Computed properties of HfNb3WC5 (R3m)

The starting structure is that of NbC (Fm-3m), with 1/5 of the Nb replaced by W and 1/5 of the Nb replaced by Hf in one ordered arrangement.

We optimised the atoms and lattice with plane-wave PBEsol in VASP, keeping the symmetry. For comparison we relaxed it with the machine-learned potential MACE-MPA-0.

Computing times, on virtual CPUs of a shared server
Method | k-points | One run
PBEsol (VASP) | 12×12×12 | 2.9 min on 6 CPUs
r2SCAN (VASP) | 12×12×12 | 4.1 min on 8 CPUs
MACE-MPA-0 | n/a | under 1 s on 1 CPU
One run is the wall time to compute the 10-atom cell from scratch, at fixed geometry with those k-points, plus any analysis of its bands, orbitals and charges, which differs between methods.

The density of states is a broadened average over interpolated bands, and can be 20% or more from the value at the Fermi level itself. The formation energy's elemental references include diamond-cubic C. The k-mesh alone can make changes of about 3% in the density of states, so its trend here is hardly resolved.

The crystal is trigonal (R3m). Its primitive cell in JSON:
{"lattice_angstrom": [[-3.1531, 0.0, 0.0], [1.5766, -2.7307, 0.0], [1.5766, 0.9102, 12.8381]], "species": ["C", "C", "C", "C", "C", "Nb", "Nb", "Nb", "Hf", "W"], "fractional": [[0.6033, 0.3016, 0.9049], [0.8031, 0.9016, 0.7047], [0.9953, 0.4977, 0.493], [0.195, 0.0975, 0.2925], [0.403, 0.7015, 0.1045], [0.0015, 0.0007, 0.0022], [0.2034, 0.6017, 0.8051], [0.5951, 0.7975, 0.3926], [0.3996, 0.1998, 0.5995], [0.8006, 0.4003, 0.2008]]}

Formation energy (eV/atom): PBEsol gives −0.572, MACE-MPA-0 gives −0.502
Volume per atom (Å³): PBEsol gives 11.05, MACE-MPA-0 gives 11.40
Density of states at E_F (states/eV per atom): PBEsol gives 0.31

It has no band gap in PBEsol, and the states at the Fermi level are mainly Nb d and C p.

At 0 K, MACE-MPA-0 finds it unstable, with imaginary vibration at the zone centre (down to 37i cm⁻¹).